Tetragonal ZrTi3V8N4 from first principles

ZrTi3V8N4 was modelled from TiV2N (P4/nmm) by replacing 25% of the Ti by Zr in an ordered pattern.

We optimised the atoms and lattice with plane-wave r2SCAN in VASP, keeping the symmetry. For comparison we relaxed it with PBEsol (VASP), the machine-learned potential PET-OMat-S and SG4 (VASP).

Computing times, on virtual CPUs of a shared AMD EPYC server
Method | k-points | One run
r2SCAN (VASP) | 7×7×7 | 3.8 min on 12 CPUs
PBEsol (VASP) | 7×7×7 | 2.7 min on 8 CPUs
SG4 (VASP) | 7×7×7 | 3 min on 8 CPUs
PET-OMat-S | n/a | under 1 s on 1 CPU
One run is the wall time to compute the 16-atom cell from scratch, at fixed geometry with those k-points, plus any analysis of its bands, orbitals and charges, which differs between methods.

SG4 is a GGA for solids, built on the semiclassical atom's expansion to fourth order. The density of states is a broadened average over interpolated bands, and can be 20% or more from the value at the Fermi level itself.

The crystal is tetragonal (I4mm). Its primitive cell in POSCAR format:
ZrTi3V8N4
1.0
-3.0816 3.0816 0
-3.0816 -3.0816 0
3.0816 0 10.1649
N Zr Ti V
4 1 3 8
Direct
0.1978 0.1978 0.8955
0.6954 0.6954 0.8908
0.3016 0.8016 0.1033
0.8016 0.3016 0.1033
0.8027 0.8027 0.1055
0.2995 0.2995 0.099
0.6983 0.1983 0.8966
0.1983 0.6983 0.8966
0.9631 0.9631 0.4262
0.4639 0.4639 0.4278
0.5375 0.0375 0.5749
0.0375 0.5375 0.5749
0.1025 0.1025 0.7049
0.6013 0.6013 0.7027
0.3995 0.8995 0.299
0.8995 0.3995 0.299

At 0 K, PET-OMat-S finds no imaginary vibration in a supercell of 64 atoms. Its r2SCAN energy of mixing from TiV2N and ZrV2N in the P4/nmm structure is +25 meV/atom.

Method | Formation energy (eV/atom) | Volume per atom (Å³) | Bulk modulus (GPa) | Density of states within 0.4 eV of E_F (states/eV per atom)
r2SCAN | −0.985 | 12.07 | n/a | 0.78
PBEsol | −0.969 | 11.79 | n/a | 0.82
PET-OMat-S | −0.881 | 12.19 | 195 | n/a
SG4 | −0.930 | 11.81 | n/a | 0.81

It has no band gap in r2SCAN, and the states at the Fermi level are mainly V d.